Zr3Ni4Si4 (Immm)

This crystal was modelled from Zr3Ni4Ge4 (Immm) by replacing Ge by Si.

Structure relaxed by r2SCAN in the program VASP. Relaxed separately: the machine-learned potential MACE-MPA-0.

Computing times, on virtual CPUs of a shared Intel Xeon server
Method | k-points | One run
r2SCAN (VASP) | 8×8×8 | 3 min on 12 CPUs
MACE-MPA-0 | n/a | under 1 s on 1 CPU
One run is the wall time to compute the 11-atom cell from scratch, at fixed geometry with those k-points, plus any analysis of its bands, orbitals and charges, which differs between methods.

The properties listed below are for a state with no moment on Ni. The density of states is a broadened average over interpolated bands, and can be 20% or more from the value at the Fermi level itself.

The crystal is orthorhombic (Immm). Its primitive cell in POSCAR format:
Zr3Ni4Si4
1.0
-3.8561 0 0
0 6.3662 0
1.9281 -3.1831 -6.3453
Ni Si Zr
4 4 3
Direct
0.6766 0.9778 0.3533
0.3234 0.0222 0.6467
0.6766 0.3755 0.3533
0.3234 0.6245 0.6467
0.5 0.6937 0
0.5 0.3063 0
0.7861 0.7861 0.5722
0.2139 0.2139 0.4278
0 0 0
0.1269 0.6269 0.2538
0.8731 0.3731 0.7462

Property | r2SCAN | MACE-MPA-0
Formation energy (eV/atom) | −0.918 | −0.874
Volume per atom (Å³) | 14.16 | 14.41
Bulk modulus (GPa) | n/a | 168
Density of states within 0.4 eV of E_F (states/eV per atom) | 0.38 | n/a

It has no band gap in r2SCAN, and the states at the Fermi level are mainly Ni d and Zr d.

At 0 K, MACE-MPA-0 finds no imaginary vibration in a supercell of 44 atoms.